Relaxed structures: HfTi3

Films of HfTi3 with (110) faces were cut to different thicknesses. Each has the bulk's composition, and bare surfaces. Indices refer to the conventional cell of the ordered crystal (P4/mmm). On the cubic axes of the simpler crystal in which Ti and Hf aren't told apart, (110) is of the type {100}. The in-plane lattice was held at the bulk's, and all atoms relaxed.

The (110) surface of HfTi3 (P4/mmm), 4.2 Å film, relaxed in PBE:
8
Lattice="8.3095 0 0 0 4.2417 0 0 0 15.1226" pbc="T T F"
Hf 4.155 0 6.54
Ti 0 0 6.669
Ti 2.009 2.121 6.692
Ti 6.301 2.121 6.692
Ti 2.009 0 8.431
Ti 6.301 0 8.431
Ti 0 2.121 8.454
Hf 4.155 2.121 8.582

The (110) surface of HfTi3 (P4/mmm), 6.4 Å film, relaxed in PBE:
12
Lattice="8.3095 0 0 0 4.2417 0 0 0 17.2451" pbc="T T F"
Hf 4.155 0 6.49
Ti 1.979 2.121 6.709
Ti 6.33 2.121 6.709
Ti 0 0 6.76
Ti 2.048 0 8.623
Ti 6.261 0 8.623
Ti 0 2.121 8.623
Hf 4.155 2.121 8.623
Ti 0 0 10.485
Ti 1.979 2.121 10.536
Ti 6.33 2.121 10.536
Hf 4.155 0 10.755

The (110) surface of HfTi3 (P4/mmm), 8.5 Å film, relaxed in PBE:
16
Lattice="8.3095 0 0 0 4.2417 0 0 0 19.3677" pbc="T T F"
Hf 4.155 0 6.353
Ti 1.98 2.121 6.549
Ti 6.33 2.121 6.549
Ti 0 0 6.567
Ti 2.024 0 8.361
Ti 6.285 0 8.361
Ti 0 2.121 8.422
Hf 4.155 2.121 8.433
Ti 0 0 10.946
Hf 4.155 0 10.935
Ti 2.024 2.121 11.007
Ti 6.285 2.121 11.007
Ti 1.98 0 12.818
Ti 6.33 0 12.818
Ti 0 2.121 12.8
Hf 4.155 2.121 13.015

The (110) surface of HfTi3 (P4/mmm), 10.6 Å film, relaxed in PBE:
20
Lattice="8.3095 0 0 0 4.2417 0 0 0 21.4903" pbc="T T F"
Hf 4.155 0 6.464
Ti 0 0 6.691
Ti 1.967 2.121 6.665
Ti 6.343 2.121 6.665
Ti 2.015 0 8.518
Ti 6.295 0 8.518
Hf 4.155 2.121 8.54
Ti 0 2.121 8.589
Ti 0 0 10.745
Hf 4.155 0 10.745
Ti 1.987 2.121 10.745
Ti 6.323 2.121 10.745
Ti 0 2.121 12.901
Hf 4.155 2.121 12.95
Ti 2.015 0 12.972
Ti 6.295 0 12.972
Ti 0 0 14.8
Ti 1.967 2.121 14.825
Ti 6.343 2.121 14.825
Hf 4.155 0 15.026
